Relaxed structures: Ta3Ge5Si

One point defect at a time was put into Ta3Ge5Si: Ge vacancy (next to 5 Ge and 5 Ta); Ta vacancy (next to 9 Ge and 1 Si). The perfect cell has 27 atoms. Its lattice was held, and the atoms relaxed.

A neutral Ge vacancy (next to 5 Ge and 5 Ta) in Ta3Ge5Si (C2), 27-atom cell, relaxed in PBE:
26
Lattice="-2.4822 -4.3075 -6.7628 -2.4822 4.3075 -6.7628 4.9802 0 -6.7687" pbc="T T T"
Ge -0.002 -1.368 -16.925
Si -0.032 1.398 -16.853
Ta 1.287 2.127 -14.679
Ge 1.197 -0.735 -14.613
Ge -1.198 0.615 -14.532
Ta 1.343 -2.207 -12.374
Ge -3.608 0.661 -12.37
Ge 1.118 0.663 -12.379
Ta -1.225 2.22 -12.381
Ge 1.262 3.606 -12.414
Ge -0.089 -1.346 -10.301
Si -2.471 -2.827 -10.174
Ta 2.503 0.047 -10.152
Si -0.031 1.368 -10.178
Ta -0.009 -4.285 -10.144
Ta -2.501 0.032 -10.078
Ta 1.26 2.102 -7.99
Ta -1.239 -2.184 -7.922
Ge 1.215 -0.752 -7.936
Ge -1.184 0.691 -7.902
Ge 3.808 0.701 -7.924
Ge -1.18 3.566 -7.85
Ge -1.207 -0.72 -5.643
Ge 1.24 0.918 -5.622
Ta -1.324 2.091 -5.615
Ge 0.009 -1.363 -3.372

A neutral Ta vacancy (next to 9 Ge and 1 Si) in Ta3Ge5Si (C2), 27-atom cell, relaxed in PBE:
26
Lattice="-2.4822 -4.3075 -6.7628 -2.4822 4.3075 -6.7628 4.9802 0 -6.7687" pbc="T T T"
Ge -0.009 -1.39 -16.922
Ta -2.468 0.004 -16.893
Si 0.066 1.471 -16.869
Ge 1.237 -0.679 -14.662
Ge -1.151 0.768 -14.662
Ge 1.242 3.503 -12.517
Ta 1.256 -2.18 -12.395
Ge -1.217 -0.699 -12.411
Ge -3.769 0.727 -12.378
Ge 1.256 0.818 -12.443
Ta -1.228 2.166 -12.334
Ge 0.019 -1.398 -10.15
Ta -2.476 -0.015 -10.169
Ta 2.477 -0.012 -10.178
Si 0.022 1.39 -10.146
Ge -2.589 2.79 -10.03
Ta -1.265 -2.187 -7.93
Ge 1.251 -0.717 -7.879
Ge -1.174 0.706 -7.913
Ge 3.754 0.721 -7.946
Ta 1.246 2.172 -7.904
Ge -1.256 3.59 -7.869
Ge -1.201 -0.721 -5.639
Ge 1.215 0.709 -5.603
Ta -1.219 2.146 -5.59
Si -0.012 1.403 -3.384
